Computed properties of Zn5CuO6 (C2/m)

This crystal was built from Mg5NiO6 (C2/m) by replacing Mg by Zn, then replacing Ni by Cu.

How was it computed?
The geometry is from r2SCAN (500 eV cutoff) under symmetry constraints. Values from the hybrid HSE06 and PBEsol follow a separate relaxation.

Computing times, on virtual CPUs of a shared AMD EPYC server
Method | k-points | One run
r2SCAN | 7×7×6 | 2.3 min on 1 CPU
PBEsol | 7×7×6 | 1.8 min on 1 CPU
r2SCAN (second run) | 7×7×6 | 1.9 min on 1 CPU
HSE06 | 7×7×6 | 1.7 min on 8 CPUs
One run is the wall time to compute the 12-atom cell from scratch, at fixed geometry with those k-points, plus any analysis of its bands, orbitals and charges, which differs between methods.

A machine-learned potential finds that this structure, once disturbed, distorts and gains at least 9 meV per atom. Bulk Zn5CuO6 was computed with parallel spins. At its relaxed geometry under PBEsol, the lower of two antiparallel starts ends about 45 meV per magnetic atom higher, and no other order was tried.

Where are the atoms?
data_Zn5CuO6
_symmetry_space_group_name_H-M 'C2/m'
_symmetry_Int_Tables_number 12
_cell_length_a 5.169
_cell_length_b 9.133
_cell_length_c 5.164
_cell_angle_alpha 90
_cell_angle_beta 107.37
_cell_angle_gamma 90
loop_
_atom_site_label
_atom_site_fract_x
_atom_site_fract_y
_atom_site_fract_z
O1 0.7345 0 0.2595
O2 0.2359 0.1675 0.2437
Zn1 0 0 0
Zn2 0 0.3338 0
Zn3 0 0.1683 0.5
Cu1 0 0.5 0.5

What does the calculation predict?
Band gap (eV): r2SCAN gives 0.33, HSE06 gives 2.31, PBEsol gives 0.00
Formation energy (eV/atom): r2SCAN gives −1.359, HSE06 gives −1.257, PBEsol gives −1.176
Spin moment per atom (μB): r2SCAN gives 0.08, HSE06 gives 0.08, PBEsol gives 0.08
Volume per atom (Å³): r2SCAN gives 9.69, HSE06 gives 9.74, PBEsol gives 9.64

In r2SCAN the valence edge is mainly O p and Cu d; the conduction edge is mainly Cu d and O p. PBEsol+DMFT in the program w2dynamics has no result, as its Monte Carlo chains kept copper's hole in too low an orbital.

What is known of its stability?
At 0 K, r2SCAN finds it unstable, with imaginary vibration at the zone centre (down to 123i cm⁻¹).